Relaxed structures: Ca2YPt9

In Ca2YPt9, one Ca atom in 6 was replaced by Sc, Sr or Hf. All runs used one cell of 36 atoms, in which the atoms and the lattice relaxed.

Ca2YPt9 (C2/m), relaxed in r2SCAN:
{"group": "C2/m", "cell": {"a": 9.259, "b": 5.346, "c": 9.393, "beta": 109.17}, "sites": [["Ca", "4i", 0.1419, 0, 0.4258], ["Pt", "2d", 0, 0.5, 0.5], ["Pt", "4i", 0.0856, 0.5, 0.253], ["Pt", "4i", 0.1673, 0.5, 0.0018], ["Pt", "8j", 0.1663, 0.248, 0.747], ["Y", "2a", 0, 0, 0]]}

Ca2YPt9 (C2/m), relaxed in PBEsol:
{"group": "C2/m", "cell": {"a": 9.211, "b": 5.318, "c": 9.324, "beta": 109.21}, "sites": [["Ca", "4i", 0.1419, 0, 0.4258], ["Pt", "2d", 0, 0.5, 0.5], ["Pt", "4i", 0.0855, 0.5, 0.2524], ["Pt", "4i", 0.1672, 0.5, 0.0012], ["Pt", "8j", 0.1665, 0.248, 0.7474], ["Y", "2a", 0, 0, 0]]}

Ca2YPt9 (C2/m), relaxed in HSE06:
{"group": "C2/m", "cell": {"a": 9.247, "b": 5.338, "c": 9.392, "beta": 109.13}, "sites": [["Ca", "4i", 0.1419, 0, 0.4256], ["Pt", "2d", 0, 0.5, 0.5], ["Pt", "4i", 0.0857, 0.5, 0.2533], ["Pt", "4i", 0.1675, 0.5, 0.0021], ["Pt", "8j", 0.1661, 0.2481, 0.7466], ["Y", "2a", 0, 0, 0]]}

Sc substituting for Ca in Ca2YPt9 (C2/m), 1 in 6, relaxed in r2SCAN:
36
Lattice="-0.0001 9.2461 -0.0007 8.0072 4.623 -0.0013 -2.668 -1.5404 -8.8487" pbc="T T T"
Pt 0.033 0.019 -8.825
Pt 2.671 4.577 -8.833
Pt 5.299 9.27 -8.833
Pt -1.344 0.722 -6.592
Pt 1.332 0.769 -6.594
Pt 2.721 3.097 -6.569
Pt 4.014 5.348 -6.594
Pt -1.369 5.425 -6.594
Pt 1.349 5.39 -6.613
Pt -0.047 7.721 -6.592
Pt 5.342 7.72 -6.614
Pt 4.042 10.054 -6.57
Sc 5.344 3.085 -5.151
Ca 0 3.082 -5.087
Ca 2.669 7.705 -5.088
Pt 2.703 1.561 -4.404
Pt 5.335 6.134 -4.427
Pt -0.028 6.177 -4.426
Ca 0.008 0.004 -3.77
Ca 2.664 4.624 -3.773
Ca 5.336 9.241 -3.774
Pt 5.335 4.599 -2.276
Pt 6.65 11.567 -2.277
Pt 1.323 2.317 -2.227
Pt 4.021 2.321 -2.247
Pt 0.001 4.613 -2.234
Pt 1.343 6.939 -2.24
Pt 3.996 6.94 -2.234
Pt 6.681 6.939 -2.24
Pt 2.667 9.233 -2.227
Y 0.017 0.01 -0.008
Pt 5.351 3.09 -0.008
Y 2.655 4.626 -0.041
Pt 2.669 7.694 -0.007
Pt 7.997 7.71 -0.007
Y 5.334 9.232 -0.041

Sc substituting for Ca in Ca2YPt9 (C2/m), 1 in 6, relaxed in PBEsol:
36
Lattice="0.0005 9.197 -0.0007 7.9656 4.599 -0.0015 -2.654 -1.5323 -8.7827" pbc="T T T"
Pt 0.026 0.015 -8.766
Pt 2.657 4.563 -8.773
Pt 5.281 9.217 -8.774
Pt 1.324 0.764 -6.552
Pt 3.992 5.322 -6.551
Pt 1.341 5.36 -6.567
Pt 5.313 7.678 -6.568
Pt -1.335 0.722 -6.548
Pt 2.702 3.08 -6.531
Pt -1.36 5.394 -6.55
Pt -0.042 7.68 -6.549
Pt 4.019 9.997 -6.531
Sc 5.315 3.069 -5.108
Ca 0 3.066 -5.048
Ca 2.655 7.664 -5.049
Pt 2.689 1.552 -4.376
Pt -0.028 6.145 -4.393
Pt 5.308 6.1 -4.393
Ca 0.007 0.004 -3.74
Ca 2.651 4.6 -3.745
Ca 5.31 9.193 -3.746
Pt 5.308 4.576 -2.251
Pt 6.618 11.506 -2.252
Pt 1.318 2.306 -2.21
Pt 4 2.309 -2.229
Pt -0.001 4.588 -2.214
Pt 1.336 6.903 -2.219
Pt 3.974 6.902 -2.215
Pt 6.647 6.902 -2.219
Pt 2.656 9.185 -2.21
Y 0.013 0.007 -0.001
Pt 5.321 3.072 -0.004
Y 2.644 4.602 -0.032
Pt 2.655 7.658 -0.003
Pt 7.96 7.667 -0.004
Y 5.308 9.186 -0.033

Sc substituting for Ca in Ca2YPt9 (C2/m), 1 in 6, relaxed in HSE06:
36
Lattice="-0.001 9.2316 -0.0005 7.9933 4.615 -0.0011 -2.6636 -1.5378 -8.8509" pbc="T T T"
Pt 0.035 0.02 -8.825
Pt 2.665 4.569 -8.833
Pt 5.289 9.255 -8.833
Pt -1.344 0.718 -6.591
Pt 1.33 0.768 -6.592
Pt 2.718 3.092 -6.568
Pt 4.007 5.339 -6.592
Pt -1.368 5.417 -6.592
Pt 1.345 5.382 -6.612
Pt -0.051 7.708 -6.591
Pt 5.332 7.706 -6.613
Pt 4.035 10.04 -6.568
Sc 5.335 3.08 -5.159
Ca -0.001 3.077 -5.089
Ca 2.663 7.693 -5.089
Pt 2.703 1.56 -4.406
Pt 5.325 6.118 -4.428
Pt -0.033 6.169 -4.427
Ca 0.009 0.005 -3.769
Ca 2.658 4.617 -3.773
Ca 5.327 9.225 -3.774
Pt 4.014 2.317 -2.251
Pt 5.325 4.591 -2.279
Pt 6.637 11.548 -2.28
Pt 1.321 2.313 -2.231
Pt 0.001 4.607 -2.237
Pt 1.34 6.928 -2.244
Pt 3.989 6.929 -2.238
Pt 6.668 6.928 -2.245
Pt 2.663 9.219 -2.231
Y 0.016 0.009 -0.005
Pt 5.343 3.085 -0.009
Y 2.649 4.62 -0.036
Pt 2.662 7.683 -0.01
Pt 7.984 7.695 -0.01
Y 5.324 9.216 -0.036

Sr substituting for Ca in Ca2YPt9 (C2/m), 1 in 6, relaxed in r2SCAN:
36
Lattice="0.0002 9.2765 -0.0004 8.0339 4.6384 -0.0008 -2.6773 -1.5458 -8.8906" pbc="T T T"
Pt -0.024 -0.014 -8.875
Y 0.013 3.089 -8.871
Pt -2.652 4.619 -8.873
Pt 2.674 4.671 -8.873
Y 2.681 7.743 -8.872
Pt 1.326 0.766 -6.652
Pt 2.649 3.105 -6.667
Pt -1.33 5.38 -6.65
Pt 3.995 5.435 -6.651
Pt 4.014 10.018 -6.667
Pt -1.314 0.797 -6.648
Pt 1.351 5.404 -6.635
Pt 0.033 7.741 -6.648
Pt 5.355 7.744 -6.636
Ca 0.002 3.094 -5.103
Sr 5.353 3.091 -5.104
Ca 2.681 7.732 -5.103
Pt 2.656 1.533 -4.453
Pt 0.021 6.173 -4.439
Pt 5.357 6.208 -4.44
Ca 0.01 0.006 -3.789
Ca 2.667 4.646 -3.772
Ca 5.357 9.264 -3.772
Pt 1.329 2.327 -2.253
Pt 2.68 9.264 -2.253
Pt 4.022 2.322 -2.236
Pt -0.004 4.623 -2.245
Pt 5.358 4.632 -2.229
Pt 1.349 6.967 -2.244
Pt 4.002 6.961 -2.246
Pt 6.708 6.961 -2.245
Pt 6.691 11.601 -2.229
Y -0.017 -0.01 -0.07
Pt 0.008 3.087 -0.017
Pt 5.35 3.089 -0.018
Pt 2.678 7.739 -0.017

Sr substituting for Ca in Ca2YPt9 (C2/m), 1 in 6, relaxed in PBEsol:
36
Lattice="0.0004 9.2259 -0.0006 7.9905 4.6133 -0.0012 -2.6625 -1.5372 -8.822" pbc="T T T"
Pt -0.019 -0.011 -8.812
Y 0.012 3.073 -8.808
Pt -2.642 4.597 -8.81
Pt 2.66 4.639 -8.811
Y 2.667 7.7 -8.809
Pt -1.308 0.788 -6.6
Pt 1.32 0.762 -6.604
Pt 2.638 3.088 -6.616
Pt -1.325 5.354 -6.603
Pt 1.344 5.375 -6.59
Pt 3.975 5.402 -6.604
Pt 0.029 7.699 -6.601
Pt 5.327 7.702 -6.59
Pt 3.994 9.967 -6.617
Ca 0.002 3.077 -5.064
Sr 5.325 3.074 -5.063
Ca 2.666 7.69 -5.065
Pt 2.643 1.526 -4.417
Pt 0.02 6.141 -4.406
Pt 5.328 6.173 -4.407
Ca 0.009 0.005 -3.759
Ca 2.655 4.62 -3.745
Ca 5.329 9.215 -3.746
Pt 1.321 2.313 -2.231
Pt 4 2.31 -2.215
Pt -0.002 4.599 -2.225
Pt 5.329 4.607 -2.21
Pt 1.342 6.928 -2.223
Pt 3.982 6.925 -2.225
Pt 6.672 6.924 -2.224
Pt 2.665 9.214 -2.231
Pt 6.655 11.538 -2.211
Y -0.014 -0.008 -0.059
Pt 0.006 3.073 -0.011
Pt 5.322 3.073 -0.013
Pt 2.665 7.695 -0.012

Sr substituting for Ca in Ca2YPt9 (C2/m), 1 in 6, relaxed in HSE06:
36
Lattice="0.0002 9.2619 -0.001 8.0213 4.6311 -0.002 -2.6721 -1.5427 -8.8917" pbc="T T T"
Pt -0.024 -0.014 -8.873
Y 0.015 3.084 -8.875
Pt -2.645 4.61 -8.871
Pt 2.67 4.666 -8.872
Y 2.679 7.733 -8.876
Pt 1.325 0.765 -6.651
Pt 2.648 3.1 -6.664
Pt 4.009 10.006 -6.665
Pt -1.312 0.794 -6.643
Pt -1.328 5.374 -6.647
Pt 1.349 5.396 -6.634
Pt 3.991 5.425 -6.648
Pt 0.031 7.728 -6.644
Pt 5.347 7.732 -6.635
Ca 0.003 3.089 -5.106
Sr 5.345 3.086 -5.107
Ca 2.677 7.72 -5.107
Pt 2.653 1.532 -4.455
Pt 0.021 6.165 -4.44
Pt 5.349 6.198 -4.441
Ca 0.01 0.006 -3.787
Ca 2.664 4.639 -3.773
Ca 5.35 9.25 -3.774
Pt 1.329 2.325 -2.257
Pt 3.996 6.949 -2.251
Pt 2.678 9.251 -2.258
Pt 4.016 2.319 -2.243
Pt -0.005 4.617 -2.25
Pt 5.351 4.626 -2.234
Pt 6.698 6.95 -2.249
Pt 1.346 6.956 -2.248
Pt 6.681 11.583 -2.235
Y -0.019 -0.011 -0.064
Pt 0.009 3.083 -0.02
Pt 5.339 3.083 -0.022
Pt 2.675 7.729 -0.021

Hf substituting for Ca in Ca2YPt9 (C2/m), 1 in 6, relaxed in r2SCAN:
36
Lattice="0.0011 9.247 -0.0024 8.0099 4.6245 -0.0049 -2.6659 -1.5392 -8.8405" pbc="T T T"
Pt 0.051 0.029 -8.812
Pt 2.672 4.555 -8.831
Pt 5.282 9.283 -8.834
Pt -1.351 0.706 -6.578
Pt 1.34 0.774 -6.585
Pt 4.024 5.338 -6.587
Pt -1.374 5.439 -6.585
Pt 1.357 5.392 -6.615
Pt -0.063 7.724 -6.58
Pt 5.349 7.726 -6.617
Pt 2.747 3.101 -6.545
Pt 4.06 10.076 -6.547
Hf 5.358 3.093 -5.162
Ca 0.002 3.083 -5.088
Ca 2.672 7.707 -5.09
Pt 2.72 1.57 -4.389
Pt 5.335 6.134 -4.429
Pt -0.029 6.176 -4.427
Ca 0.034 0.02 -3.764
Ca 2.645 4.635 -3.766
Ca 5.338 9.22 -3.768
Pt 5.331 4.591 -2.314
Pt 6.642 11.569 -2.317
Pt 1.323 2.32 -2.218
Pt 4.022 2.322 -2.242
Pt -0.005 4.614 -2.226
Pt 1.338 6.942 -2.238
Pt 3.995 6.935 -2.228
Pt 6.683 6.935 -2.24
Pt 2.672 9.233 -2.22
Y 5.333 9.232 -0.052
Y 0.024 0.014 -0.029
Pt 5.369 3.1 -0.009
Y 2.653 4.625 -0.049
Pt 2.669 7.687 -0.004
Pt 7.993 7.715 -0.007

Hf substituting for Ca in Ca2YPt9 (C2/m), 1 in 6, relaxed in PBEsol:
36
Lattice="0.0013 9.2001 -0.0017 7.9694 4.6012 -0.0034 -2.6537 -1.5321 -8.7723" pbc="T T T"
Pt 0.039 0.022 -8.753
Pt 2.66 4.547 -8.768
Pt 0.002 6.123 -8.772
Pt 5.305 6.14 -8.774
Pt 5.269 9.23 -8.769
Pt 1.347 5.363 -6.564
Pt 5.319 7.685 -6.566
Pt -1.342 0.707 -6.532
Pt 1.329 0.767 -6.542
Pt 2.725 3.084 -6.508
Pt 4.002 5.311 -6.539
Pt -1.367 5.409 -6.537
Pt -0.058 7.685 -6.534
Pt 4.034 10.018 -6.51
Hf 5.326 3.075 -5.114
Ca 2.658 7.667 -5.051
Ca 0.001 3.067 -5.049
Pt 2.704 1.561 -4.362
Pt -0.032 6.147 -4.39
Pt 5.309 6.099 -4.392
Ca 0.031 0.018 -3.731
Ca 2.632 4.612 -3.735
Ca 5.311 9.174 -3.737
Pt 5.307 4.57 -2.281
Pt 6.612 11.511 -2.283
Pt 1.318 2.31 -2.201
Pt 4.003 2.311 -2.228
Pt -0.006 4.59 -2.206
Pt 1.333 6.908 -2.216
Pt 3.973 6.9 -2.207
Pt 6.65 6.9 -2.218
Pt 2.661 9.187 -2.203
Y 0.017 0.01 -0.016
Pt 5.334 3.08 -0.005
Y 2.644 4.602 -0.039
Y 5.309 9.189 -0.041

Hf substituting for Ca in Ca2YPt9 (C2/m), 1 in 6, relaxed in HSE06:
36
Lattice="0 9.2334 -0.0012 7.9963 4.6166 -0.0025 -2.6634 -1.5377 -8.8421" pbc="T T T"
Pt 0.049 0.028 -8.814
Pt 2.665 4.556 -8.829
Pt 5.278 9.263 -8.83
Pt -1.352 0.702 -6.577
Pt 1.335 0.771 -6.581
Pt 4.016 5.327 -6.58
Pt -1.375 5.431 -6.579
Pt 1.35 5.383 -6.61
Pt -0.068 7.712 -6.578
Pt 5.336 7.711 -6.611
Pt 2.741 3.094 -6.546
Pt 4.051 10.06 -6.548
Hf 5.347 3.087 -5.158
Ca 0 3.077 -5.089
Ca 2.665 7.695 -5.091
Pt 2.718 1.57 -4.393
Pt 5.325 6.116 -4.427
Pt -0.037 6.17 -4.426
Ca 0.035 0.02 -3.761
Ca 2.637 4.629 -3.764
Ca 5.327 9.202 -3.765
Pt 5.322 4.583 -2.312
Pt 6.63 11.551 -2.313
Pt 1.322 2.318 -2.223
Pt 4.016 2.318 -2.25
Pt -0.008 4.608 -2.229
Pt 1.335 6.933 -2.242
Pt 3.987 6.922 -2.23
Pt 6.671 6.923 -2.243
Pt 2.669 9.219 -2.225
Y 0.02 0.011 -0.023
Pt 5.357 3.093 -0.01
Y 2.651 4.618 -0.042
Pt 2.663 7.678 -0.007
Pt 7.981 7.701 -0.008
Y 5.325 9.221 -0.044
